Hexagonal Ta3Ru3Ge2Si from first principles

Ta3Ru3Ge2Si was derived from Ti3Co3Ge2Si (P-6; itself made from TiCoGe by substitution) by replacing Ti by Ta, then replacing Co by Ru.

PBEsol: plane-wave DFT (GPAW), gave the structure
MACE-MPA-0: machine-learned potential, relaxed for itself

Computing times, on virtual CPUs of a shared server
Method | k-points | One run
PBEsol (GPAW) | 6×6×9 | 1.9 min on 6 CPUs
r2SCAN (VASP) | 6×6×9 | not given
MACE-MPA-0 | n/a | under 1 s on 1 CPU
One run is the wall time to compute the 9-atom cell from scratch, at fixed geometry with those k-points, plus any analysis of its bands, orbitals and charges, which differs between methods.

A machine-learned potential finds that this structure, once disturbed, distorts and gains at least 24 meV per atom. The density of states is a broadened average over interpolated bands, and can be 20% or more from the value at the Fermi level itself.

The crystal is hexagonal (P-6). Its primitive cell in POSCAR format:
Ta3Ru3Ge2Si
1.0
6.3766 0 0
-3.1883 5.5223 0
0 0 3.8156
Si Ta Ru Ge
1 3 3 2
Direct
0 0 0
0.2387 0.3251 0.5
0.0864 0.7613 0.5
0.6749 0.9136 0.5
0.9119 0.3254 0
0.4135 0.0881 0
0.6746 0.5865 0
0.3333 0.6667 0
0.6667 0.3333 0.5

At 0 K, MACE-MPA-0 finds it unstable, with imaginary vibration in a supercell of 72 atoms (down to 50i cm⁻¹).

Property | Method and value
Formation energy (eV/atom) | PBEsol gives −0.480, MACE-MPA-0 gives −0.455
Volume per atom (Å³) | PBEsol gives 14.93, MACE-MPA-0 gives 15.43
Bulk modulus (GPa) | MACE-MPA-0 gives 227
Density of states at E_F (states/eV per atom) | PBEsol gives 0.71

It has no band gap in PBEsol, and the states at the Fermi level are mainly Ru d and Ta d.